Ru2GeAl (P4/mmm)

This crystal was modelled from Ru2GeSn (P4/mmm) by replacing Sn by Al.

r2SCAN: meta-GGA DFT (our DFT code), gave the structure
HSE06: hybrid DFT (our DFT code), relaxed for itself

Computing times, on virtual CPUs of a shared AMD EPYC server
Method | k-points | One run
r2SCAN (our DFT code) | 12×12×6 | 35 s on 1 CPU
r2SCAN+rVV10 (our DFT code) | 12×12×6 | 56 s on 1 CPU
HSE06 (our DFT code) | 10×10×5 | 28 s on 2 CPUs
PBEsol+DMFT (w2dynamics) | 18×18×10 | not given
One run is the wall time to compute the 4-atom cell from scratch, at fixed geometry with those k-points, plus any analysis of its bands, orbitals and charges, which differs between methods. DMFT's k-points and times are for primitive cells, which can have fewer atoms, and one run covers its bands and all the iterations of its loop.

The plasma energy is the unscreened one, from the bands' slopes on the Fermi surface, which was sampled on a fine grid of its own, and not on the k-mesh. It is not the plasmon's energy, which is shifted by transitions between bands. Among metals that have been measured, Drude fits to optical data mostly come within 10% of such values for simple and noble metals. They are up to about 40% lower for transition metals and their compounds, and lower still for strongly correlated ones. The mean over directions is a root mean square. The product ρλ of resistivity and mean free path follows from the Fermi surface alone, which was sampled on a fine grid of its own, and not on the k-mesh. It assumes one mean free path λ for all electrons, and gives neither ρ nor λ by itself. The smaller it is, the less resistivity a thin film's or wire's surfaces add. As a guide to real films it is rough: among metals that have been measured, fits to resistivity against thickness match it for some, and are larger for most, at times tenfold. The mean over directions is a harmonic one. HSE06 tends to make a metal's bands too wide and its moments too large, so a GGA is often nearer to measurement.

Formation energy (eV/atom): r2SCAN gives −0.510, HSE06 gives −0.686
Volume per atom (Å³): r2SCAN gives 13.35, HSE06 gives 13.18
Drude plasma energy (mean over directions), in eV: r2SCAN gives 6.66
Resistivity times mean free path, ρλ (mean over directions), in 10⁻¹⁶ Ω m²: r2SCAN gives 9.22

It has no band gap in r2SCAN, and the states at the Fermi level are mainly Ru d. It has none in HSE06 either. Dynamical mean-field theory (PBEsol+DMFT in w2dynamics; U = 4.7 eV and J = 0.62 eV on Ru d) describes the paramagnet at 600 K. Such results depend on U and J. The paramagnet is a Fermi liquid. It has a mass enhancement of 1.1 and no large unscreened d moment.

At 0 K, PBEsol in the program GPAW finds no imaginary vibration at the zone centre.

data_Ru2GeAl
_symmetry_space_group_name_H-M 'P4/mmm'
_symmetry_Int_Tables_number 123
_cell_length_a 2.992
_cell_length_b 2.992
_cell_length_c 5.966
_cell_angle_alpha 90
_cell_angle_beta 90
_cell_angle_gamma 90
loop_
_atom_site_label
_atom_site_fract_x
_atom_site_fract_y
_atom_site_fract_z
Ge1 0.5 0.5 0.5
Ru1 0 0 0.2564
Al1 0.5 0.5 0